Relaxed structures from a DFT study of interstitial Na in CaF2 (Fm-3m)

They can include metastable forms and reference structures, such as a clean host or a free molecule. Learned potentials proposed many of the starting structures, and made any amorphous part.

A periodic cell (Ca20F40Na, net moment 1 μB), relaxed in DD-RSH-CAM:
61
Lattice="-2.7192 5.4383 8.1575 8.1575 5.4383 2.7192 -8.1575 5.4383 -2.7192" pbc="T T T"
F -6.704 6.703 -1.306
Ca -2.626 2.719 -0.013
Ca -5.405 5.42 0.01
Ca -2.705 8.157 -0.028
F -1.369 6.806 1.336
F 1.34 6.802 1.343
F -1.369 9.509 1.336
F 1.34 9.513 1.343
F -4.085 4.078 1.361
F -1.446 4.172 1.414
F 1.454 4.174 1.413
F -6.812 6.828 1.396
F -4.065 6.798 1.352
F -4.065 9.517 1.352
Ca 0.004 2.719 2.395
Na -8.157 8.158 2.631
Ca -2.725 5.456 2.738
Ca 2.752 5.456 2.729
Ca -5.3 8.158 2.709
Ca -0.034 8.157 2.66
Ca -2.726 10.859 2.738
F 1.363 6.816 4.042
F -9.471 9.467 4.01
F -6.842 9.475 4.019
F 1.363 9.499 4.042
F -1.327 4.049 4.107
F 1.345 4.048 4.115
F 6.711 6.704 4.133
F -4.09 6.795 4.072
F -1.371 6.814 4.056
F 4.072 6.798 4.08
F -4.09 9.519 4.072
F -1.371 9.501 4.056
F -4.094 12.234 4.066
F -1.327 12.266 4.107
Ca 0.016 5.559 5.382
Ca 2.736 8.158 5.405
Ca 0.016 10.756 5.382
Ca -5.486 10.89 5.411
Ca -2.849 13.596 5.434
Ca -2.747 8.157 5.55
F -4.166 6.723 6.715
F -1.305 6.735 6.724
F -4.166 9.592 6.715
F -1.305 9.58 6.724
F -1.314 12.286 6.729
F 1.315 12.278 6.739
F 1.362 6.809 6.763
F -6.817 9.516 6.788
F 1.362 9.506 6.763
F 4.063 9.519 6.785
F -6.784 12.238 6.783
F -4.081 12.238 6.778
Ca -2.729 5.516 8.133
Ca -2.729 10.8 8.133
Ca 2.671 10.864 8.13
Ca -0.083 8.157 8.157
Ca -0.029 13.596 8.269
F 1.374 9.515 9.502
F 4.077 9.516 9.497
F 1.341 12.237 9.507
